Relaxed structures: SrCu2O3

Films of SrCu2O3 with (100) faces were cut to different thicknesses. Each has the bulk's composition, and bare surfaces. Indices refer to the conventional cell of the ordered crystal (Pmmn). The in-plane lattice was held at the bulk's, and all atoms relaxed.

SrCu2O3 (Pmmn), relaxed in PBEsol (GPAW):
{"group": "Pmmn", "origin": 2, "cell": {"a": 3.942, "b": 11.456, "c": 3.485}, "sites": [["Cu", "4e", 0.25, 0.5843, 0.0008], ["O", "2b", 0.25, 0.75, 0.0022], ["O", "4e", 0.25, 0.0809, 0.9993], ["Sr", "2a", 0.25, 0.25, 0.4988]]}

The (100) surface of SrCu2O3 (Pmmn), 3.9 Å film, relaxed in PBEsol (GPAW):
12
Lattice="11.4563 0 0 0 3.4852 0 0 0 14.9654" pbc="T T F"
O 3.701 0 6.346
O 7.755 0 6.346
Sr 5.728 1.743 6.458
Cu 1.892 0 6.67
Cu 9.565 0 6.67
O 0 3.484 6.854
O 5.728 0.001 8.111
Cu 3.837 0 8.296
Cu 7.62 0 8.296
Sr 0 1.742 8.507
O 2.027 0 8.62
O 9.429 0 8.62

The (100) surface of SrCu2O3 (Pmmn), 5.9 Å film, relaxed in PBEsol (GPAW):
18
Lattice="11.4563 0 0 0 3.4852 0 0 0 16.9308" pbc="T T F"
O 0 3.356 6.435
Cu 1.856 0.006 6.52
Cu 9.601 0.006 6.52
O 3.76 0.02 6.557
O 7.696 0.02 6.557
Sr 5.728 1.762 6.587
O 1.856 0.028 8.465
Cu 3.785 0.019 8.465
O 5.728 0.016 8.465
Cu 7.671 0.019 8.465
O 9.6 0.028 8.465
Sr 0 1.742 8.465
Sr 5.728 1.762 10.344
Cu 1.856 0.006 10.411
O 3.76 0.02 10.374
O 7.696 0.02 10.374
Cu 9.601 0.006 10.411
O 0 3.356 10.496

The (100) surface of SrCu2O3 (Pmmn), 7.9 Å film, relaxed in PBEsol (GPAW):
24
Lattice="11.4563 0 0 0 3.4852 0 0 0 18.8962" pbc="T T F"
Cu 1.861 0.001 6.424
Cu 9.596 0.001 6.424
O 3.728 0.001 6.516
O 7.728 0.001 6.516
Sr 5.728 1.744 6.536
O 0 3.484 6.517
O 5.728 0.001 8.329
Cu 3.807 0 8.405
Cu 7.65 0 8.405
Sr 0 1.743 8.35
O 1.926 0 8.615
O 9.53 0 8.615
O 3.802 0 10.281
O 7.655 0 10.281
Sr 5.728 1.743 10.546
Cu 1.922 3.485 10.492
Cu 9.535 3.485 10.492
O 0 3.484 10.567
O 5.728 0.001 12.38
Sr 0 1.742 12.361
O 2 3.484 12.38
O 9.457 3.484 12.38
Cu 3.867 3.485 12.472
Cu 7.589 3.485 12.472
